Computed properties of InGa2B2As5 (I-4m2)

InGa2B2As5 was built from InGa2B2P5 (I-4m2; itself made from GaP by substitution) by replacing P by As.

Method
VASP relaxed the cell in PBEsol, with PBE PAW potentials (B, Ga_d, As, In_d), a 520 eV cutoff, Gaussian smearing of 0.02 eV. That geometry also served for the hybrid PBE0 (VASP). A copy was also relaxed with the machine-learned potential PET-MAD-S 1.6.

Computing times, on virtual CPUs of a shared server
Method | k-points | Work | Runs | Total CPU time
PBEsol (VASP) | 7×7×7 or 8×8×8 | 4 cells of 10 atoms, relaxed, some with phonons, elastic constants and permittivity | 83 | 7.6 h
LAK (VASP) | 7×7×7 or 8×8×8 | 4 cells of 10 atoms, relaxed | 38 | 3.5 h
PBE0 (VASP) | 4×4×4 | 4 cells of 10 atoms, fixed geometry | 4 | 7.2 h
PET-MAD-S 1.6 | n/a | 4 cells of 10 atoms, relaxed, some with phonons and elastic constants | 135 | 1.3 min
This crystal was computed as one of a series. A total includes any relaxation, mostly from another method's geometry, and further runs for band edges, spin states, other properties or references, whose cells and meshes can differ.

Structure
{"space_group": "I-4m2 (No. 119)", "abc_angstrom": [3.755, 3.755, 27.917], "angles": [90, 90, 90], "sites": [["B", "4e", 0, 0, 0.1024], ["As", "4f", 0, 0.5, 0.0629], ["As", "4f", 0.5, 0, 0.1426], ["As", "2c", 0, 0.5, 0.25], ["Ga", "4e", 0, 0, 0.3033], ["In", "2b", 0, 0, 0.5]]}

Stability
At 0 K, PBEsol finds no imaginary vibration at the zone centre. In PBEsol it is unstable against its elements.

Properties
Property | Method and value
Band gap (eV) | PBEsol gives 0.22, PBE0 gives 1.63
Formation energy (eV/atom) | PBEsol gives 0.045, PET-MAD-S 1.6 gives −0.079
Volume per atom (Å³) | PBEsol gives 19.68, PET-MAD-S 1.6 gives 19.77
Bulk modulus (GPa) | PBEsol gives 85, PET-MAD-S 1.6 gives 82

The PBEsol gap is so narrow that the bands may be crossed or inverted.